Crystal record: V7Cu (I4/mmm)

This crystal was modelled from V7Co (I4/mmm) by replacing Co by Cu.

We optimised the atoms and lattice with plane-wave r2SCAN, keeping the symmetry. For comparison we relaxed it with the hybrid HSE06, PBEsol and the machine-learned potential MACE-MPA-0.

Computing times, on virtual CPUs of a shared AMD EPYC server
Method | k-points | One run
r2SCAN | 9×9×9 | 55 s on 1 CPU
PBEsol | 9×9×9 | 29 s on 1 CPU
r2SCAN (second run) | 9×9×9 | 32 s on 1 CPU
HSE06 | 7×7×7 | 42 s on 6 CPUs
MACE-MPA-0 | n/a | under 1 s on 1 CPU
One run is the wall time to compute the 8-atom cell from scratch, at fixed geometry with those k-points, plus any analysis of its bands, orbitals and charges, which differs between methods.

HSE06 tends to make a metal's bands too wide and its moments too large, so a GGA is often nearer to measurement. The density of states is a broadened average over interpolated bands, and can be 20% or more from the value at the Fermi level itself.

The crystal is tetragonal (I4/mmm). Its primitive cell in POSCAR format:
V7Cu
1.0
0 -4.1742 0
-4.1742 0 0
2.0871 -2.0871 -5.989
V Cu
7 1
Direct
0 0 0
0.2446 0.7554 0.5108
0.7554 0.2446 0.4892
0.6274 0.8726 0.7453
0.3726 0.1274 0.2547
0.1274 0.3726 0.7453
0.8726 0.6274 0.2547
0.5 0.5 0

Property | Method and value
Formation energy (eV/atom) | r2SCAN gives 0.040, HSE06 gives 0.063, PBEsol gives 0.039, MACE-MPA-0 gives 0.044
Volume per atom (Å³) | r2SCAN gives 13.04, HSE06 gives 12.90, PBEsol gives 12.77, MACE-MPA-0 gives 13.10
Bulk modulus (GPa) | r2SCAN gives 191, PBEsol gives 195, MACE-MPA-0 gives 158
Density of states at E_F (states/eV per atom) | r2SCAN gives 1.14, HSE06 gives 0.85, PBEsol gives 1.18
Shear modulus (GPa) | r2SCAN gives 47, PBEsol gives 53, MACE-MPA-0 gives 46
Debye temperature from elasticity (K) | r2SCAN gives 379, PBEsol gives 401, MACE-MPA-0 gives 374

It has no band gap in r2SCAN, and the states at the Fermi level are mainly V d. It has none in HSE06 either.

At 0 K, PBEsol finds no imaginary vibration at the zone centre. In r2SCAN it is unstable against its elements.